Relaxed structures: B7P3As2Sb2

In B7P3As2Sb2, every P atom was replaced by N or Bi. Each began in the structure of B7P3As2Sb2, and the atoms and the lattice relaxed within its symmetry.

B7P3As2Sb2 (R3m), relaxed in r2SCAN (VASP):
{"group": "R3m", "cell": {"a": 3.412, "c": 58.584}, "sites": [["As", "3a", 0, 0, 0.6094], ["As", "3a", 0, 0, 0.745], ["B", "3a", 0, 0, 0.1438], ["B", "3a", 0, 0, 0.288], ["B", "3a", 0, 0, 0.4233], ["B", "3a", 0, 0, 0.5739], ["B", "3a", 0, 0, 0.7094], ["B", "3a", 0, 0, 0.8638], ["B", "3a", 0, 0, 0.9987], ["P", "3a", 0, 0, 0.0322], ["P", "3a", 0, 0, 0.3213], ["P", "3a", 0, 0, 0.8967], ["Sb", "3a", 0, 0, 0.1821], ["Sb", "3a", 0, 0, 0.4623]]}

B7P3As2Sb2 (R3m), relaxed in PBEsol (VASP):
{"group": "R3m", "cell": {"a": 3.4, "c": 58.435}, "sites": [["As", "3a", 0, 0, 0.6095], ["As", "3a", 0, 0, 0.7449], ["B", "3a", 0, 0, 0.1439], ["B", "3a", 0, 0, 0.2881], ["B", "3a", 0, 0, 0.4232], ["B", "3a", 0, 0, 0.574], ["B", "3a", 0, 0, 0.7092], ["B", "3a", 0, 0, 0.864], ["B", "3a", 0, 0, 0.9986], ["P", "3a", 0, 0, 0.0322], ["P", "3a", 0, 0, 0.3214], ["P", "3a", 0, 0, 0.8969], ["Sb", "3a", 0, 0, 0.182], ["Sb", "3a", 0, 0, 0.4621]]}

B7N3As2Sb2 (R3m), unstable to distortion according to a learned potential, relaxed in PBEsol (VASP):
{"group": "R3m", "cell": {"a": 3.182, "c": 54.927}, "sites": [["As", "3a", 0, 0, 0.2616], ["As", "3a", 0, 0, 0.3872], ["B", "3a", 0, 0, 0.0016], ["B", "3a", 0, 0, 0.1275], ["B", "3a", 0, 0, 0.2991], ["B", "3a", 0, 0, 0.4242], ["B", "3a", 0, 0, 0.5815], ["B", "3a", 0, 0, 0.7059], ["B", "3a", 0, 0, 0.8544], ["N", "3a", 0, 0, 0.1], ["N", "3a", 0, 0, 0.6777], ["N", "3a", 0, 0, 0.9743], ["Sb", "3a", 0, 0, 0.5401], ["Sb", "3a", 0, 0, 0.8148]]}

B7Bi3As2Sb2 (R3m), relaxed in PBEsol (VASP):
{"group": "R3m", "cell": {"a": 3.681, "c": 63.173}, "sites": [["As", "3a", 0, 0, 0.2497], ["As", "3a", 0, 0, 0.3937], ["B", "3a", 0, 0, 0.1437], ["B", "3a", 0, 0, 0.282], ["B", "3a", 0, 0, 0.4261], ["B", "3a", 0, 0, 0.5729], ["B", "3a", 0, 0, 0.7171], ["B", "3a", 0, 0, 0.8582], ["B", "3a", 0, 0, 0.9993], ["Bi", "3a", 0, 0, 0.1064], ["Bi", "3a", 0, 0, 0.6795], ["Bi", "3a", 0, 0, 0.9623], ["Sb", "3a", 0, 0, 0.5369], ["Sb", "3a", 0, 0, 0.8223]]}
